Relaxed structures: TlInS2

One point defect at a time was put into TlInS2: S vacancy; In vacancy; In-on-Tl antisite. The perfect cell has 28 atoms. Its lattice was held, and the atoms relaxed.

A neutral S vacancy in TlInS2 (R-3m), 28-atom cell, relaxed in PBEsol (Quantum ESPRESSO):
{"group": "R3", "cell": {"a": 10.165, "c": 21.956}, "sites": [["In", "3a", 0, 0, 0.6405], ["In", "9b", 0.0496, 0.81, 0.309], ["In", "9b", 0.1472, 0.4355, 0.6439], ["S", "3a", 0, 0, 0.3736], ["S", "9b", 0.0404, 0.8014, 0.0466], ["S", "9b", 0.0487, 0.8067, 0.5758], ["S", "9b", 0.141, 0.4288, 0.3724], ["S", "9b", 0.144, 0.4222, 0.9103], ["Tl", "3a", 0, 0, 0.1428], ["Tl", "9b", 0.0403, 0.8194, 0.8101], ["Tl", "9b", 0.1436, 0.4256, 0.1427]]}

A neutral In-on-Tl antisite in TlInS2 (R-3m), 28-atom cell, relaxed in PBEsol (Quantum ESPRESSO):
{"group": "R-3", "cell": {"a": 10.165, "c": 21.956}, "sites": [["In", "3a", 0, 0, 0], ["In", "3b", 0, 0, 0.5], ["In", "18f", 0.0472, 0.809, 0.1668], ["S", "6c", 0, 0, 0.2321], ["S", "18f", 0.0472, 0.8104, 0.8991], ["S", "18f", 0.0479, 0.8096, 0.4346], ["Tl", "18f", 0.0484, 0.8094, 0.6667]]}
